Relaxed structures: GeSb2S4

A uniaxial stress strained GeSb2S4 along [11-20]. Positive strain is tensile. The atoms and the rest of the lattice relaxed, so that the only stress is the imposed one.

GeSb2S4 (R3m), relaxed in LDA (SIESTA):
{"group": "R3m", "cell": {"a": 3.824, "c": 35.976}, "sites": [["Ge", "3a", 0, 0, 0.4326], ["S", "3a", 0, 0, 0.1324], ["S", "3a", 0, 0, 0.2878], ["S", "3a", 0, 0, 0.7124], ["S", "3a", 0, 0, 0.8622], ["Sb", "3a", 0, 0, 0.0031], ["Sb", "3a", 0, 0, 0.5696]]}

GeSb2S4 (R3m), +1.5% uniaxial strain along [11-20], relaxed in rev-vdW-DF2 (VASP):
{"group": "Cm", "cell": {"a": 6.662, "b": 3.921, "c": 12.717, "beta": 100.59}, "sites": [["Ge", "2a", 0.0686, 0.5, 0.7015], ["S", "2a", 0.1333, 0, 0.4014], ["S", "2a", 0.2118, 0.5, 0.1361], ["S", "2a", 0.2913, 0, 0.8739], ["S", "2a", 0.3687, 0.5, 0.6072], ["Sb", "2a", 0.4273, 0, 0.2857], ["Sb", "2a", 0.4988, 0.5, 0.9941]]}

GeSb2S4 (R3m), +1.5% uniaxial strain along [11-20], relaxed in LDA (SIESTA):
{"group": "Cm", "cell": {"a": 6.596, "b": 3.879, "c": 12.149, "beta": 100.92}, "sites": [["Ge", "2a", 0.0677, 0.5, 0.7019], ["S", "2a", 0.1372, 0, 0.4134], ["S", "2a", 0.2122, 0.5, 0.1367], ["S", "2a", 0.2883, 0, 0.8631], ["S", "2a", 0.367, 0.5, 0.6026], ["Sb", "2a", 0.4297, 0, 0.2914], ["Sb", "2a", 0.498, 0.5, 0.9909]]}

GeSb2S4 (R3m), +3% uniaxial strain along [11-20], relaxed in rev-vdW-DF2 (VASP):
{"group": "Cm", "cell": {"a": 6.631, "b": 3.979, "c": 12.67, "beta": 101.11}, "sites": [["Ge", "2a", 0.0695, 0.5, 0.7011], ["S", "2a", 0.133, 0, 0.4015], ["S", "2a", 0.2117, 0.5, 0.1362], ["S", "2a", 0.2916, 0, 0.8741], ["S", "2a", 0.368, 0.5, 0.6069], ["Sb", "2a", 0.4266, 0, 0.2861], ["Sb", "2a", 0.4996, 0.5, 0.9942]]}

GeSb2S4 (R3m), +3% uniaxial strain along [11-20], relaxed in LDA (SIESTA):
{"group": "Cm", "cell": {"a": 6.564, "b": 3.937, "c": 12.11, "beta": 101.41}, "sites": [["Ge", "2a", 0.0681, 0.5, 0.7015], ["S", "2a", 0.1365, 0, 0.4134], ["S", "2a", 0.212, 0.5, 0.1368], ["S", "2a", 0.289, 0, 0.8634], ["S", "2a", 0.3666, 0.5, 0.6023], ["Sb", "2a", 0.4292, 0, 0.2916], ["Sb", "2a", 0.4988, 0.5, 0.991]]}

GeSb2S4 (R3m), +4.5% uniaxial strain along [11-20], relaxed in rev-vdW-DF2 (VASP):
{"group": "Cm", "cell": {"a": 6.599, "b": 4.037, "c": 12.625, "beta": 101.63}, "sites": [["Ge", "2a", 0.07, 0.5, 0.7006], ["S", "2a", 0.1329, 0, 0.4016], ["S", "2a", 0.2116, 0.5, 0.1362], ["S", "2a", 0.2919, 0, 0.8744], ["S", "2a", 0.3671, 0.5, 0.6066], ["Sb", "2a", 0.0004, 0, 0.9942], ["Sb", "2a", 0.4261, 0, 0.2864]]}

GeSb2S4 (R3m), +4.5% uniaxial strain along [11-20], relaxed in LDA (SIESTA):
{"group": "Cm", "cell": {"a": 6.522, "b": 3.994, "c": 12.066, "beta": 101.99}, "sites": [["Ge", "2a", 0.068, 0.5, 0.701], ["S", "2a", 0.1361, 0, 0.4137], ["S", "2a", 0.2119, 0.5, 0.1368], ["S", "2a", 0.2897, 0, 0.8635], ["S", "2a", 0.3655, 0.5, 0.6019], ["Sb", "2a", 0.429, 0, 0.2921], ["Sb", "2a", 0.4998, 0.5, 0.991]]}

GeSb2S4 (R3m), +4.5% uniaxial strain along [11-20], other dimensions held, relaxed in rev-vdW-DF2 (VASP):
{"group": "Cm", "cell": {"a": 6.69, "b": 4.037, "c": 12.766, "beta": 100.06}, "sites": [["Ge", "2a", 0.4247, 0, 0.2982], ["S", "2a", 0.1239, 0, 0.3901], ["S", "2a", 0.2014, 0.5, 0.1217], ["S", "2a", 0.2909, 0, 0.8646], ["S", "2a", 0.3789, 0.5, 0.604], ["Sb", "2a", 0.082, 0.5, 0.7169], ["Sb", "2a", 0.4982, 0.5, 0.0046]]}

GeSb2S4 (R3m), +4.5% uniaxial strain along [11-20], other dimensions held, relaxed in LDA (SIESTA):
{"group": "Cm", "cell": {"a": 6.62, "b": 3.994, "c": 12.198, "beta": 100.42}, "sites": [["Ge", "2a", 0.4277, 0, 0.2978], ["S", "2a", 0.127, 0, 0.3948], ["S", "2a", 0.2047, 0.5, 0.1325], ["S", "2a", 0.2899, 0, 0.8639], ["S", "2a", 0.3735, 0.5, 0.5918], ["Sb", "2a", 0.0777, 0.5, 0.7111], ["Sb", "2a", 0.4994, 0.5, 0.008]]}
